Relaxed structures: InGa2Al3As6

One point defect at a time was put into InGa2Al3As6: In-on-As antisite (next to 4 Al); As vacancy (next to 2 Ga and 2 In); As interstitial. The perfect cell has 24 atoms. Its lattice was held, and the atoms relaxed.

InGa2Al3As6 (Pmm2), relaxed in SOGGA (VASP):
{"group": "Pmm2", "cell": {"a": 4.045, "b": 12.148, "c": 5.726}, "sites": [["Al", "1a", 0, 0, 0.9983], ["Al", "2h", 0.5, 0.1627, 0.4994], ["As", "1b", 0, 0.5, 0.7809], ["As", "1c", 0.5, 0, 0.2454], ["As", "2g", 0, 0.1648, 0.7453], ["As", "2h", 0.5, 0.3232, 0.2422], ["Ga", "2g", 0, 0.3276, 0.0009], ["In", "1d", 0.5, 0.5, 0.5]]}

A neutral In-on-As antisite (next to 4 Al) in InGa2Al3As6 (Pmm2), 24-atom cell, relaxed in r2SCAN (our DFT code):
{"group": "Amm2", "cell": {"a": 12.189, "b": 8.117, "c": 11.496}, "sites": [["Al", "4c", 0.1639, 0, 0.5031], ["Al", "4c", 0.1726, 0, 0.9903], ["Al", "4d", 0, 0.2392, 0.7626], ["As", "2a", 0, 0, 0.6284], ["As", "4c", 0.3236, 0, 0.1277], ["As", "4c", 0.324, 0, 0.6297], ["As", "4e", 0.5, 0.2494, 0.3589], ["As", "8f", 0.1694, 0.2473, 0.3779], ["Ga", "8f", 0.3292, 0.2484, 0.2477], ["In", "2a", 0, 0, 0.1271], ["In", "2b", 0.5, 0, 0.4993], ["In", "2b", 0.5, 0, 0.9979]]}

A neutral In-on-As antisite (next to 4 Al) in InGa2Al3As6 (Pmm2), 24-atom cell, relaxed in PBEsol (our DFT code):
{"group": "Amm2", "cell": {"a": 12.175, "b": 8.108, "c": 11.474}, "sites": [["Al", "4c", 0.1639, 0, 0.5031], ["Al", "4c", 0.1724, 0, 0.9906], ["Al", "4d", 0, 0.2392, 0.7622], ["As", "2a", 0, 0, 0.6284], ["As", "4c", 0.3239, 0, 0.1278], ["As", "4c", 0.3244, 0, 0.6298], ["As", "4e", 0.5, 0.2495, 0.3594], ["As", "8f", 0.1696, 0.2472, 0.3776], ["Ga", "8f", 0.3295, 0.2484, 0.2477], ["In", "2a", 0, 0, 0.127], ["In", "2b", 0.5, 0, 0.4994], ["In", "2b", 0.5, 0, 0.9981]]}

A neutral In-on-As antisite (next to 4 Al) in InGa2Al3As6 (Pmm2), 24-atom cell, relaxed in SOGGA (VASP):
{"group": "Amm2", "cell": {"a": 12.148, "b": 8.09, "c": 11.451}, "sites": [["Al", "4c", 0.1639, 0, 0.5033], ["Al", "4c", 0.1721, 0, 0.9902], ["Al", "4d", 0, 0.2391, 0.7627], ["As", "2a", 0, 0, 0.6285], ["As", "4c", 0.3239, 0, 0.1277], ["As", "4c", 0.3246, 0, 0.6302], ["As", "4e", 0.5, 0.2493, 0.3594], ["As", "8f", 0.1701, 0.2468, 0.3774], ["Ga", "8f", 0.3298, 0.2482, 0.2476], ["In", "2a", 0, 0, 0.1273], ["In", "2b", 0.5, 0, 0.4995], ["In", "2b", 0.5, 0, 0.998]]}

A neutral As vacancy (next to 2 Ga and 2 In) in InGa2Al3As6 (Pmm2), 24-atom cell, relaxed in r2SCAN (our DFT code):
{"group": "Amm2", "cell": {"a": 12.189, "b": 8.117, "c": 11.496}, "sites": [["Al", "2a", 0, 0, 0.0062], ["Al", "2a", 0, 0, 0.5049], ["Al", "8f", 0.165, 0.2471, 0.2565], ["As", "2b", 0.5, 0, 0.1188], ["As", "4c", 0.1645, 0, 0.6336], ["As", "4c", 0.1659, 0, 0.1305], ["As", "4d", 0, 0.2498, 0.8814], ["As", "8f", 0.3328, 0.2461, 0.8767], ["Ga", "4c", 0.3207, 0, 0.4945], ["Ga", "4c", 0.3308, 0, 0.0023], ["In", "4e", 0.5, 0.2001, 0.7216]]}

A neutral As vacancy (next to 2 Ga and 2 In) in InGa2Al3As6 (Pmm2), 24-atom cell, relaxed in PBEsol (our DFT code):
{"group": "Amm2", "cell": {"a": 12.175, "b": 8.108, "c": 11.474}, "sites": [["Al", "2a", 0, 0, 0.0063], ["Al", "2a", 0, 0, 0.5056], ["Al", "8f", 0.1657, 0.2465, 0.2568], ["As", "2b", 0.5, 0, 0.1191], ["As", "4c", 0.1658, 0, 0.6339], ["As", "4c", 0.1667, 0, 0.1299], ["As", "4d", 0, 0.2499, 0.8814], ["As", "8f", 0.3347, 0.2465, 0.8763], ["Ga", "4c", 0.325, 0, 0.497], ["Ga", "4c", 0.3313, 0, 0.0015], ["In", "4e", 0.5, 0.199, 0.7198]]}

A neutral As vacancy (next to 2 Ga and 2 In) in InGa2Al3As6 (Pmm2), 24-atom cell, relaxed in SOGGA (VASP):
{"group": "Amm2", "cell": {"a": 12.148, "b": 8.09, "c": 11.451}, "sites": [["Al", "2a", 0, 0, 0.0062], ["Al", "2a", 0, 0, 0.5059], ["Al", "8f", 0.1663, 0.2464, 0.2568], ["As", "2b", 0.5, 0, 0.1191], ["As", "4c", 0.167, 0, 0.6335], ["As", "4c", 0.1672, 0, 0.1294], ["As", "4d", 0, 0.25, 0.8812], ["As", "8f", 0.3356, 0.2469, 0.8765], ["Ga", "4c", 0.3281, 0, 0.4988], ["Ga", "4c", 0.3317, 0, 0.001], ["In", "4e", 0.5, 0.1987, 0.7191]]}

A neutral As interstitial in InGa2Al3As6 (Pmm2), 24-atom cell, relaxed in r2SCAN (our DFT code):
25
Lattice="-4.0586 0 -5.7478 4.0586 0 -5.7478 0 -12.1894 0" pbc="T T T"
Ga 0 -7.789 -11.356
Ga 0 -3.846 -11.437
Al 0 -0.232 -11.445
As 0 -1.945 -7.26
As 0 -10.123 -7.225
As 0 -6.017 -7.044
Al 0 -12.15 -5.805
Ga 0 -8.107 -5.792
Ga 0 -3.916 -5.774
As -2.044 -12.163 -4.405
As 2.044 -12.163 -4.405
As -2.019 -8.167 -4.371
As 2.019 -8.167 -4.371
As -2.017 -3.857 -4.371
As 2.017 -3.857 -4.371
Al -2.075 -10.177 -2.948
Al 2.075 -10.177 -2.948
In -1.999 -5.996 -2.868
In 1.999 -5.996 -2.868
Al -2.02 -1.924 -2.899
Al 2.02 -1.924 -2.899
As 0 -8.794 -1.982
As 0 -11.166 -1.949
As 0 -2.064 -1.526
As 0 -5.809 -1.233

A neutral As interstitial in InGa2Al3As6 (Pmm2), 24-atom cell, relaxed in PBEsol (our DFT code):
25
Lattice="-4.0539 0 -5.7369 4.0539 0 -5.7369 0 -12.1754 0" pbc="T T T"
Ga 0 -7.822 -11.359
Ga 0 -3.866 -11.416
Al 0 -0.236 -11.419
Al -1.97 -10.146 -8.658
Al 1.97 -10.146 -8.658
As 0 -10.096 -7.185
As 0 -1.934 -7.235
As 0 -6 -7.028
Al 0 -12.127 -5.779
Ga 0 -8.081 -5.766
Ga 0 -3.906 -5.757
As -2.042 -12.128 -4.384
As 2.042 -12.128 -4.384
As -2.022 -8.151 -4.361
As 2.022 -8.151 -4.361
As -2.018 -3.847 -4.361
As 2.018 -3.847 -4.361
In -2.003 -5.985 -2.869
In 2.003 -5.985 -2.869
Al -2.02 -1.907 -2.888
Al 2.02 -1.907 -2.888
As 0 -11.227 -2.002
As 0 -8.8 -2.038
As 0 -2.077 -1.523
As 0 -5.834 -1.245

A neutral As interstitial in InGa2Al3As6 (Pmm2), 24-atom cell, relaxed in SOGGA (VASP):
25
Lattice="-4.0449 0 -5.7255 4.0449 0 -5.7255 0 -12.1478 0" pbc="T T T"
Ga 0 -3.865 -11.384
Al 0 -0.244 -11.395
Ga 0 -7.814 -11.34
Al -1.963 -10.113 -8.631
Al 1.963 -10.113 -8.631
As 0 -10.064 -7.161
As 0 -1.93 -7.219
As 0 -5.984 -7.019
Al 0 -12.097 -5.765
Ga 0 -8.054 -5.752
Ga 0 -3.898 -5.749
As -2.037 -12.091 -4.373
As 2.037 -12.091 -4.373
As -2.018 -8.131 -4.356
As 2.018 -8.131 -4.356
As -2.01 -3.837 -4.352
As 2.01 -3.837 -4.352
In -1.995 -5.973 -2.866
In 1.995 -5.973 -2.866
Al -2.015 -1.896 -2.881
Al 2.015 -1.896 -2.881
As 0 -11.229 -2.015
As 0 -8.784 -2.047
As 0 -2.087 -1.519
As 0 -5.827 -1.242
